Relaxed structures: SnHfO3

Sheets with different numbers of (0001) layers were taken from layered SnHfO3, stacked as in the bulk. Indices refer to the conventional cell of the ordered crystal (R-3). Each sheet stands free in vacuum, and its atoms and in-plane lattice relaxed.

SnHfO3 (R-3), relaxed in r2SCAN+rVV10 (VASP):
{"group": "R-3", "cell": {"a": 5.365, "c": 20.283}, "sites": [["Hf", "6c", 0, 0, 0.3327], ["O", "18f", 0.0013, 0.3453, 0.054], ["Sn", "6c", 0, 0, 0.1086]]}

SnHfO3 (R-3), relaxed in LDA (SIESTA):
{"group": "R-3", "cell": {"a": 5.368, "c": 19.21}, "sites": [["Hf", "6c", 0, 0, 0.3332], ["O", "18f", 0.0003, 0.649, 0.0569], ["Sn", "6c", 0, 0, 0.1138]]}

A sheet of SnHfO3 (R-3), 1 layer, relaxed in r2SCAN+rVV10 (VASP):
10
Lattice="5.3575 0 0 -2.6788 4.6397 0 0 0 17.4142" pbc="T T F"
Sn 0 0 6.499
O 3.512 0 7.609
O 0.923 1.599 7.609
O -1.756 3.041 7.609
Hf 2.679 1.547 8.707
Hf 0 3.093 8.707
O 1.846 0 9.805
O -0.923 1.599 9.805
O 1.756 3.041 9.805
Sn 0 0 10.916

A sheet of SnHfO3 (R-3), 1 layer, relaxed in LDA (SIESTA):
10
Lattice="5.357 0 0 -2.6785 4.6393 0 0 0 17.4142" pbc="T T F"
Sn 0 0 6.528
O 3.481 0 7.615
O 0.938 1.624 7.615
O -1.741 3.015 7.615
Hf 2.679 1.546 8.707
Hf 0 3.093 8.707
O 1.876 0 9.799
O -0.938 1.624 9.799
O 1.741 3.015 9.799
Sn 0 0 10.886

A sheet of SnHfO3 (R-3), 2 layers, relaxed in r2SCAN+rVV10 (VASP):
20
Lattice="5.3597 0 0 -2.6798 4.6416 0 0 0 24.2094" pbc="T T F"
Sn 0 0 6.483
O 3.513 0.002 7.592
O 0.925 1.598 7.592
O 3.601 3.041 7.592
Hf 2.68 1.547 8.696
Hf 0 3.094 8.684
O -0.921 1.601 9.787
O 1.753 3.044 9.787
O -0.833 4.638 9.787
Sn 0 0 10.897
Sn 2.68 1.547 13.312
O 0.833 1.55 14.423
O -1.753 3.145 14.423
O 0.921 4.588 14.423
Hf 0 0 15.513
Hf 0 3.094 15.526
O -0.833 1.545 16.617
O 1.758 3.147 16.617
O -0.925 4.591 16.617
Sn 2.68 1.547 17.727

A sheet of SnHfO3 (R-3), 2 layers, relaxed in LDA (SIESTA):
20
Lattice="5.3627 0 0 -2.6814 4.6442 0 0 0 24.2094" pbc="T T F"
Sn 0 0 6.728
O 3.486 0 7.814
O 0.939 1.625 7.814
O -1.743 3.019 7.814
Hf 2.681 1.548 8.904
Hf 0 3.096 8.903
O -0.941 1.632 9.998
O 1.738 3.013 9.998
O -0.797 4.643 9.998
Sn 0 0 11.093
Sn 2.681 1.548 13.116
O 0.797 1.549 14.212
O -1.738 3.179 14.212
O 0.941 4.56 14.212
Hf 0 0 15.305
Hf 0 3.096 15.307
O -0.805 1.548 16.396
O 1.743 3.174 16.396
O -0.939 4.567 16.396
Sn 2.681 1.548 17.481
